Relaxed structures: Ga

Films of Ga with (001) faces were cut to different thicknesses. Each has the bulk's composition, and bare surfaces. The in-plane lattice was held at the bulk's, and all atoms relaxed.

The (001) surface of Ga (Cmce), 4.6 Å film, relaxed in PBE (GPAW):
4
Lattice="4.5169 0.0408 0 -2.1828 3.9546 0 0 0 16.0597" pbc="T T F"
Ga 2.264 1.357 6.83
Ga 0.07 2.638 6.829
Ga 3.42 0.681 9.23
Ga -1.086 3.314 9.23

The (001) surface of Ga (Cmce), 7.0 Å film, relaxed in PBE (GPAW):
6
Lattice="4.5169 0.0408 0 -2.1828 3.9546 0 0 0 18.3796" pbc="T T F"
Ga 3.497 0.637 6.801
Ga 1.232 1.96 7.548
Ga -1.027 3.28 8.58
Ga 3.361 0.716 9.799
Ga 1.102 2.035 10.832
Ga -1.163 3.359 11.579

The (001) surface of Ga (Cmce), 9.3 Å film, relaxed in PBE (GPAW):
8
Lattice="4.5169 0.0408 0 -2.1828 3.9546 0 0 0 20.6994" pbc="T T F"
Ga 2.54 1.196 6.938
Ga 0.319 2.493 6.923
Ga -1.4 3.497 8.79
Ga 3.208 0.805 9.576
Ga -0.142 2.762 11.123
Ga 1.95 1.54 11.909
Ga 3.669 0.536 13.776
Ga -0.81 3.152 13.761

The (001) surface of Ga (Cmce), 11.6 Å film, relaxed in PBE (GPAW):
10
Lattice="4.5169 0.0408 0 -2.1828 3.9546 0 0 0 23.0193" pbc="T T F"
Ga 2.628 1.144 6.977
Ga 0.407 2.442 6.977
Ga -1.293 3.435 8.855
Ga 3.305 0.749 9.578
Ga 0.138 2.599 11.085
Ga 2.196 1.396 11.934
Ga -0.971 3.247 13.441
Ga 3.627 0.561 14.164
Ga 1.927 1.553 16.042
Ga -0.294 2.851 16.042
